Relaxed structures: Ge2Y2Te5

Biaxial strain was applied to Ge2Y2Te5 in the (0001) plane. Positive strain is tensile. Indices refer to the conventional cell of the ordered crystal (P-3m1). The atoms and the rest of the lattice relaxed, so that the only stress is the imposed one.

Ge2Y2Te5 (P-3m1), -3% biaxial strain in the (0001) plane, relaxed in rev-vdW-DF2 (Quantum ESPRESSO):
{"group": "P-3m1", "cell": {"a": 4.167, "c": 17.761}, "sites": [["Ge", "2d", "1/3", "2/3", 0.9029], ["Te", "1a", 0, 0, 0], ["Te", "2d", "1/3", "2/3", 0.1965], ["Te", "2d", "1/3", "2/3", 0.5903], ["Y", "2c", 0, 0, 0.3139]]}

Ge2Y2Te5 (P-3m1), -1.5% biaxial strain in the (0001) plane, relaxed in rev-vdW-DF2 (Quantum ESPRESSO):
{"group": "P-3m1", "cell": {"a": 4.231, "c": 17.597}, "sites": [["Ge", "2d", "1/3", "2/3", 0.9033], ["Te", "1a", 0, 0, 0], ["Te", "2d", "1/3", "2/3", 0.1961], ["Te", "2d", "1/3", "2/3", 0.592], ["Y", "2c", 0, 0, 0.3133]]}

Ge2Y2Te5 (P-3m1), +1.5% biaxial strain in the (0001) plane, relaxed in rev-vdW-DF2 (Quantum ESPRESSO):
{"group": "P-3m1", "cell": {"a": 4.36, "c": 17.229}, "sites": [["Ge", "2d", "1/3", "2/3", 0.9037], ["Te", "1a", 0, 0, 0], ["Te", "2d", "1/3", "2/3", 0.1958], ["Te", "2d", "1/3", "2/3", 0.595], ["Y", "2c", 0, 0, 0.3128]]}

Ge2Y2Te5 (P-3m1), +3% biaxial strain in the (0001) plane, relaxed in rev-vdW-DF2 (Quantum ESPRESSO):
{"group": "P-3m1", "cell": {"a": 4.425, "c": 17.01}, "sites": [["Ge", "2d", "1/3", "2/3", 0.904], ["Te", "1a", 0, 0, 0], ["Te", "2d", "1/3", "2/3", 0.196], ["Te", "2d", "1/3", "2/3", 0.5961], ["Y", "2c", 0, 0, 0.3128]]}

Ge2Y2Te5 (P-3m1), +3% biaxial strain in the (0001) plane, other dimensions held, relaxed in rev-vdW-DF2 (Quantum ESPRESSO):
{"group": "P-3m1", "cell": {"a": 4.425, "c": 17.396}, "sites": [["Ge", "2d", "1/3", "2/3", 0.9047], ["Te", "1a", 0, 0, 0], ["Te", "2d", "1/3", "2/3", 0.1939], ["Te", "2d", "1/3", "2/3", 0.6009], ["Y", "2c", 0, 0, 0.3095]]}
